Monoclinic TiMo4Ru from first principles

TiMo4Ru was derived from TiMo4Al (C2/m) by replacing Al by Ru.

How was it computed?
VASP relaxed the cell in r2SCAN, with PBE PAW potentials (Ti_sv, Mo_sv, Ru_pv), a 450 eV cutoff, Gaussian smearing of 0.1 eV. That geometry also served for r2SCAN-L (VASP). A copy was also relaxed with PBEsol (GPAW) and the machine-learned potential PET-OMat-S.

Computing times, on virtual CPUs of a shared Intel Xeon server
Method | k-points | One run
r2SCAN (VASP) | 13×13×7 | not given
r2SCAN (GPAW) | 13×13×7 | 12 min on 8 CPUs
PBEsol (GPAW) | 13×13×7 | 4.8 min on 8 CPUs
r2SCAN-L (VASP) | 13×13×7 | not given
PET-OMat-S | n/a | under 1 s on 1 CPU
PBEsol+DMFT (w2dynamics) | 12×12×6 | not given
One run is the wall time to compute the 6-atom cell from scratch, at fixed geometry with those k-points, plus any analysis of its bands, orbitals and charges, which differs between methods. DMFT's k-points and times are for primitive cells, which can have fewer atoms, and one run covers its bands and all the iterations of its loop.

r2SCAN-L is an orbital-free form of r2SCAN, which takes the density's Laplacian in place of the kinetic energy density. The density of states is a broadened average over interpolated bands, and can be 20% or more from the value at the Fermi level itself.

Where are the atoms?
The crystal is monoclinic (C2/m). Its primitive cell in extended XYZ format, in Å:
6
Lattice="-1.5416 -1.5687 -4.6805 -1.5416 1.5687 -4.6805 6.2893 0 0.0448" pbc="T T T"
Ru 3.145 0 0.022
Ti 0 0 0
Mo 3.173 0 -3.032
Mo 0.033 0 -6.284
Mo 0.02 0 -3.104
Mo 3.186 0 -6.212

What is known of its stability?
At 0 K, PET-OMat-S finds no imaginary vibration in a supercell of 48 atoms.

What does the calculation predict?
Formation energy (eV/atom): r2SCAN gives −0.051, PBEsol gives −0.047, PET-OMat-S gives −0.048
Volume per atom (Å³): r2SCAN gives 15.36, PBEsol gives 14.99, PET-OMat-S gives 15.48
Bulk modulus (GPa): PET-OMat-S gives 223
Density of states at E_F (states/eV per atom): r2SCAN gives 0.73, PBEsol gives 0.78, r2SCAN-L gives 0.79

It has no band gap in r2SCAN, and the states at the Fermi level are mainly Mo d and Ru d. Dynamical mean-field theory (PBEsol+DMFT in w2dynamics; U = 3.2 eV and J = 0.53 eV on Mo d; U = 4.7 eV and J = 0.62 eV on Ru d; U = 3.7 eV and J = 0.57 eV on Ti d) describes the paramagnet at 600 K. Such results depend on U and J. The paramagnet is a Fermi liquid. It has a mass enhancement of 1.1 and no large unscreened d moment.